Relaxed structures: WMoRu5Ag

Biaxial strain was applied to WMoRu5Ag in the (001) plane. Positive strain is tensile. Indices refer to the conventional cell of the ordered crystal (Amm2). On the hexagonal axes of the simpler crystal in which Ru and Ag aren't told apart, (001) is of the type {10-10}. The atoms and the rest of the lattice relaxed, so that the only stress is the imposed one.

WMoRu5Ag (Amm2), +0.8% biaxial strain in the (001) plane, relaxed in r2SCAN (VASP):
{"group": "Amm2", "cell": {"a": 4.418, "b": 5.58, "c": 9.419}, "sites": [["Ag", "2a", 0, 0, 0.1639], ["Mo", "2a", 0, 0, 0.6635], ["Ru", "2b", 0.5, 0, 0.834], ["Ru", "4d", 0, 0.2478, 0.4162], ["Ru", "4e", 0.5, 0.2494, 0.5814], ["W", "2b", 0.5, 0, 0.3435]]}

WMoRu5Ag (Amm2), +0.8% biaxial strain in the (001) plane, relaxed in PBEsol (VASP):
{"group": "Amm2", "cell": {"a": 4.393, "b": 5.537, "c": 9.369}, "sites": [["Ag", "2a", 0, 0, 0.1644], ["Mo", "2a", 0, 0, 0.664], ["Ru", "2b", 0.5, 0, 0.8339], ["Ru", "4d", 0, 0.2486, 0.4164], ["Ru", "4e", 0.5, 0.2494, 0.5813], ["W", "2b", 0.5, 0, 0.3423]]}

WMoRu5Ag (Amm2), +1.6% biaxial strain in the (001) plane, relaxed in r2SCAN (VASP):
{"group": "Amm2", "cell": {"a": 4.453, "b": 5.624, "c": 9.361}, "sites": [["Ag", "2a", 0, 0, 0.1629], ["Mo", "2a", 0, 0, 0.6636], ["Ru", "2b", 0.5, 0, 0.8351], ["Ru", "4d", 0, 0.2472, 0.4156], ["Ru", "4e", 0.5, 0.2488, 0.5818], ["W", "2b", 0.5, 0, 0.3437]]}

WMoRu5Ag (Amm2), +1.6% biaxial strain in the (001) plane, relaxed in PBEsol (VASP):
{"group": "Amm2", "cell": {"a": 4.428, "b": 5.581, "c": 9.312}, "sites": [["Ag", "2a", 0, 0, 0.1634], ["Mo", "2a", 0, 0, 0.6641], ["Ru", "2b", 0.5, 0, 0.835], ["Ru", "4d", 0, 0.2481, 0.4158], ["Ru", "4e", 0.5, 0.2488, 0.5818], ["W", "2b", 0.5, 0, 0.3424]]}

WMoRu5Ag (Amm2), +2.4% biaxial strain in the (001) plane, relaxed in r2SCAN (VASP):
{"group": "Amm2", "cell": {"a": 4.488, "b": 5.669, "c": 9.306}, "sites": [["Ag", "2a", 0, 0, 0.1619], ["Mo", "2a", 0, 0, 0.6637], ["Ru", "2b", 0.5, 0, 0.8361], ["Ru", "4d", 0, 0.2465, 0.415], ["Ru", "4e", 0.5, 0.2481, 0.5822], ["W", "2b", 0.5, 0, 0.3439]]}

WMoRu5Ag (Amm2), +2.4% biaxial strain in the (001) plane, relaxed in PBEsol (VASP):
{"group": "Amm2", "cell": {"a": 4.463, "b": 5.625, "c": 9.258}, "sites": [["Ag", "2a", 0, 0, 0.1625], ["Mo", "2a", 0, 0, 0.6641], ["Ru", "2b", 0.5, 0, 0.8359], ["Ru", "4d", 0, 0.2476, 0.4152], ["Ru", "4e", 0.5, 0.2483, 0.5822], ["W", "2b", 0.5, 0, 0.3426]]}

WMoRu5Ag (Amm2), +2.4% biaxial strain in the (001) plane, other dimensions held, relaxed in r2SCAN (VASP):
{"group": "Amm2", "cell": {"a": 4.488, "b": 5.669, "c": 9.481}, "sites": [["Ag", "2a", 0, 0, 0.1632], ["Mo", "2a", 0, 0, 0.663], ["Ru", "2b", 0.5, 0, 0.8347], ["Ru", "4d", 0, 0.2464, 0.416], ["Ru", "4e", 0.5, 0.2477, 0.5809], ["W", "2b", 0.5, 0, 0.3453]]}

WMoRu5Ag (Amm2), +2.4% biaxial strain in the (001) plane, other dimensions held, relaxed in PBEsol (VASP):
{"group": "Amm2", "cell": {"a": 4.463, "b": 5.625, "c": 9.429}, "sites": [["Ag", "2a", 0, 0, 0.1637], ["Mo", "2a", 0, 0, 0.6637], ["Ru", "2b", 0.5, 0, 0.8347], ["Ru", "4d", 0, 0.2474, 0.4162], ["Ru", "4e", 0.5, 0.2479, 0.5809], ["W", "2b", 0.5, 0, 0.3436]]}
